Relaxed structures: MnZnPd2

Films of MnZnPd2 with (110) faces were cut to different thicknesses. Each has the bulk's composition, and bare surfaces. Indices refer to the conventional cell of the ordered crystal (Pmmm). On the tetragonal axes of the simpler crystal in which Mn and Zn aren't told apart, (110) is of the type {101}. The in-plane lattice was held at the bulk's, and all atoms relaxed.

The (110) surface of MnZnPd2 (Pmmm), 4.5 Å film, spin-polarized, relaxed in PBE (GPAW):
8
Lattice="5.8149 0 0 0 4.5262 0 0 0 15.2378" pbc="T T F"
Zn 0 2.75 6.378
Mn 2.907 2.75 6.45
Pd 1.43 0.487 6.635
Pd 4.385 0.487 6.635
Pd 1.43 2.751 8.603
Pd 4.385 2.751 8.603
Mn 2.907 0.488 8.788
Zn 0 0.488 8.86

The (110) surface of MnZnPd2 (Pmmm), 6.7 Å film, spin-polarized, relaxed in PBE (GPAW):
12
Lattice="5.8149 0 0 0 4.5262 0 0 0 17.4757" pbc="T T F"
Zn 0 2.914 6.426
Mn 2.907 2.914 6.488
Pd 1.428 0.65 6.586
Pd 4.387 0.65 6.586
Zn 0 0.65 8.738
Mn 2.907 0.65 8.738
Pd 1.444 2.913 8.738
Pd 4.371 2.913 8.738
Pd 1.428 0.649 10.89
Pd 4.387 0.649 10.89
Zn 0 2.913 11.05
Mn 2.907 2.913 10.988

The (110) surface of MnZnPd2 (Pmmm), 9.0 Å film, spin-polarized, relaxed in PBE (GPAW):
16
Lattice="5.8149 0 0 0 4.5262 0 0 0 19.7135" pbc="T T F"
Zn 0 2.954 6.383
Mn 2.907 2.959 6.449
Pd 1.423 0.696 6.619
Pd 4.392 0.696 6.619
Pd 1.443 2.996 8.69
Pd 4.372 2.996 8.69
Zn 0 0.737 8.802
Mn 2.907 0.743 8.768
Mn 2.907 3.145 10.945
Zn 0 3.151 10.911
Pd 1.443 0.892 11.023
Pd 4.372 0.892 11.023
Pd 1.423 3.192 13.095
Pd 4.392 3.192 13.095
Zn 0 0.934 13.331
Mn 2.907 0.929 13.265
